Relaxed structures: In2Ga3As5

Films of In2Ga3As5 with (11-20) faces were cut to different thicknesses. Each has the bulk's composition, and bare surfaces. Indices refer to the conventional cell of the ordered crystal (R3m). On the cubic axes of the simpler crystal in which Ga and In aren't told apart, (11-20) is of the type {110}. The in-plane lattice was held at the bulk's, and all atoms relaxed.

In2Ga3As5 (R3m), relaxed in PBEsol:
{"group": "R3m", "cell": {"a": 4.123, "c": 50.652}, "sites": [["As", "3a", 0, 0, 0.0467], ["As", "3a", 0, 0, 0.253], ["As", "3a", 0, 0, 0.4515], ["As", "3a", 0, 0, 0.65], ["As", "3a", 0, 0, 0.8482], ["Ga", "3a", 0, 0, 0.6015], ["Ga", "3a", 0, 0, 0.8], ["Ga", "3a", 0, 0, 0.9985], ["In", "3a", 0, 0, 0.2011], ["In", "3a", 0, 0, 0.3996]]}

The (11-20) surface of In2Ga3As5 (R3m), 4.1 Å film, relaxed in PBEsol:
20
Lattice="17.0505 0.0027 0 -0.9981 7.0711 0 0 0 15.0626" pbc="T T F"
As 14.33 3.113 6.12
As 7.285 4.461 6.117
As 11.099 0.153 6.321
As 4.052 1.509 6.328
As 0.126 5.878 6.351
In 13.429 0.933 7.246
Ga 16.419 3.723 7.203
Ga 9.37 5.067 7.213
In 6.382 2.286 7.254
Ga 2.283 6.478 7.297
Ga 9.869 1.532 7.849
Ga 2.782 2.942 7.766
In 12.93 4.469 7.817
In 5.883 5.822 7.809
Ga 16.918 0.187 7.859
As 0.625 2.343 8.711
As 10.6 3.689 8.742
As 3.553 5.045 8.735
As 7.784 0.925 8.946
As 13.831 6.648 8.942

The (11-20) surface of In2Ga3As5 (R3m), 6.2 Å film, relaxed in PBEsol:
30
Lattice="17.0505 0.0027 0 -0.9981 7.0711 0 0 0 17.1253" pbc="T T F"
As 14.179 3.304 6.145
As 7.122 4.673 6.147
As 10.915 0.326 6.333
As 3.808 1.726 6.335
As 0.006 6.001 6.351
In 13.435 0.89 6.79
In 6.334 2.272 6.795
Ga 16.435 3.711 6.936
Ga 9.379 5.09 6.934
Ga 2.299 6.499 6.974
As 7.748 0.946 8.563
Ga 10.217 1.199 8.563
As 0.614 2.316 8.563
Ga 3.091 2.612 8.563
As 10.615 3.696 8.563
In 13.275 4.062 8.563
As 3.569 5.093 8.563
In 6.226 5.443 8.563
As 13.842 6.628 8.563
Ga -0.746 6.895 8.563
Ga 16.435 3.711 10.189
Ga 9.379 5.09 10.191
Ga 2.299 6.499 10.151
In 13.435 0.89 10.335
In 6.334 2.272 10.331
As 10.915 0.326 10.793
As 3.808 1.726 10.79
As 0.006 6.001 10.775
As 14.179 3.304 10.98
As 7.122 4.673 10.978

The (11-20) surface of In2Ga3As5 (R3m), 8.3 Å film, relaxed in PBEsol:
40
Lattice="17.0505 0.0027 0 -0.9981 7.0711 0 0 0 19.1879" pbc="T T F"
As 7.13 4.65 6.05
As 14.233 3.27 6.052
As 10.905 0.332 6.354
As 3.827 1.718 6.36
As -0.023 6.012 6.384
In 13.396 0.952 6.91
In 6.32 2.329 6.927
Ga 16.408 3.74 7.04
Ga 9.311 5.125 7.019
Ga 2.232 6.543 7.11
In 13.18 4.156 8.317
In 6.112 5.538 8.329
Ga 10.149 1.292 8.494
Ga 3.042 2.694 8.484
Ga -0.855 6.984 8.496
As 0.59 2.367 8.637
As 10.567 3.76 8.604
As 3.503 5.148 8.634
As 7.71 0.986 8.655
As 13.762 6.677 8.652
As 14.261 3.142 10.536
As 7.211 4.522 10.533
As 11.066 0.224 10.584
As 4.002 1.613 10.554
As 0.091 5.903 10.551
Ga -0.356 3.448 10.692
Ga 9.65 4.828 10.694
Ga 2.543 6.23 10.704
In 13.679 0.62 10.871
In 6.611 2.003 10.858
Ga 16.907 0.204 12.148
Ga 2.731 3.007 12.078
Ga 9.81 1.589 12.169
In 12.897 4.488 12.278
In 5.821 5.864 12.261
As 0.476 2.476 12.804
As 10.406 3.868 12.834
As 3.328 5.253 12.828
As 7.63 1.115 13.138
As 13.734 6.805 13.136
